Trigonal K4CuP2 from first principles

This crystal was built from K4ZnP2 (R-3m) by replacing Zn by Cd, then replacing Cd by Cu.

How was it computed?
Structure relaxed by PBEsol in the program VASP. Relaxed separately: the machine-learned potential PET-OMat-S.

Computing times, on virtual CPUs of a shared server
Method | k-points | One run
PBEsol (VASP) | 8×8×8 | 4.1 min on 4 CPUs
PET-OMat-S | n/a | under 1 s on 1 CPU
One run is the wall time to compute the 7-atom cell from scratch, at fixed geometry with those k-points, plus any analysis of its bands, orbitals and charges, which differs between methods.

The density of states is a broadened average over interpolated bands, and can be 20% or more from the value at the Fermi level itself. The formation energy's elemental references include orthorhombic P. The spins were started parallel, and another order may lie lower.

Where are the atoms?
data_K4CuP2
_symmetry_space_group_name_H-M 'R-3m'
_symmetry_Int_Tables_number 166
_cell_length_a 5.492
_cell_length_b 5.492
_cell_length_c 26.057
_cell_angle_alpha 90
_cell_angle_beta 90
_cell_angle_gamma 120
loop_
_atom_site_label
_atom_site_fract_x
_atom_site_fract_y
_atom_site_fract_z
P1 0 0 0.0825
K1 0 0 0.2078
K2 0 0 0.3776
Cu1 0 0 0

What does the calculation predict?
Property | PBEsol | PET-OMat-S
Formation energy (eV/atom) | −0.248 | −0.292
Spin moment per atom (μB) | 0.14 | n/a
Volume per atom (Å³) | 32.41 | 34.02
Bulk modulus (GPa) | n/a | 17
Density of states at E_F (states/eV per atom) | 0.55 | n/a

It has no band gap in PBEsol, and the states at the Fermi level are mainly P p and Cu d.

What is known of its stability?
At 0 K, PET-OMat-S finds no imaginary vibration in a supercell of 28 atoms.